Relaxed structures: Y2CO

In Y2CO, one O atom in 7 was replaced by N, F or Cl. All runs used one cell of 28 atoms, in which the atoms and the lattice relaxed.

N substituting for O in Y2CO (R-3m), 1 in 7, relaxed in PBEsol:
{"group": "R-3", "cell": {"a": 9.213, "c": 17.037}, "sites": [["C", "3b", 0, 0, 0.5], ["C", "18f", 0.0487, 0.8095, 0.1673], ["N", "3a", 0, 0, 0], ["O", "18f", 0.0462, 0.81, 0.667], ["Y", "6c", 0, 0, 0.2484], ["Y", "18f", 0.0474, 0.8117, 0.9162], ["Y", "18f", 0.048, 0.8095, 0.4186]]}

N substituting for O in Y2CO (R-3m), 1 in 7, relaxed in r2SCAN:
{"group": "R-3", "cell": {"a": 9.305, "c": 17.203}, "sites": [["C", "3b", 0, 0, 0.5], ["C", "18f", 0.0489, 0.2392, 0.1673], ["N", "3a", 0, 0, 0], ["O", "18f", 0.0458, 0.2357, 0.667], ["Y", "6c", 0, 0, 0.2479], ["Y", "18f", 0.0474, 0.2352, 0.9157], ["Y", "18f", 0.0484, 0.2387, 0.4193]]}

F substituting for O in Y2CO (R-3m), 1 in 7, relaxed in PBEsol:
{"group": "R-3", "cell": {"a": 9.261, "c": 16.947}, "sites": [["C", "3b", 0, 0, 0.5], ["C", "18f", 0.0467, 0.8095, 0.1659], ["F", "3a", 0, 0, 0], ["O", "18f", 0.0492, 0.8097, 0.6662], ["Y", "6c", 0, 0, 0.2469], ["Y", "18f", 0.0449, 0.8088, 0.4185], ["Y", "18f", 0.0492, 0.8026, 0.9123]]}

F substituting for O in Y2CO (R-3m), 1 in 7, relaxed in r2SCAN:
{"group": "R-3", "cell": {"a": 9.344, "c": 17.117}, "sites": [["C", "3b", 0, 0, 0.5], ["C", "18f", 0.0467, 0.8094, 0.1659], ["F", "3a", 0, 0, 0], ["O", "18f", 0.0495, 0.8098, 0.6662], ["Y", "6c", 0, 0, 0.2461], ["Y", "18f", 0.0448, 0.8088, 0.419], ["Y", "18f", 0.0491, 0.8022, 0.9118]]}

Cl substituting for O in Y2CO (R-3m), 1 in 7, relaxed in PBEsol:
{"group": "R-3", "cell": {"a": 9.323, "c": 17.131}, "sites": [["C", "3b", 0, 0, 0.5], ["C", "18f", 0.0499, 0.238, 0.1653], ["Cl", "3a", 0, 0, 0], ["O", "18f", 0.0467, 0.236, 0.6661], ["Y", "6c", 0, 0, 0.2458], ["Y", "18f", 0.043, 0.2346, 0.4185], ["Y", "18f", 0.0504, 0.2542, 0.9105]]}

Cl substituting for O in Y2CO (R-3m), 1 in 7, relaxed in r2SCAN:
{"group": "R-3", "cell": {"a": 9.41, "c": 17.32}, "sites": [["C", "3b", 0, 0, 0.5], ["C", "18f", 0.0499, 0.8117, 0.1655], ["Cl", "3a", 0, 0, 0], ["O", "18f", 0.0471, 0.8108, 0.666], ["Y", "6c", 0, 0, 0.2451], ["Y", "18f", 0.0427, 0.8084, 0.4189], ["Y", "18f", 0.0499, 0.7955, 0.9098]]}
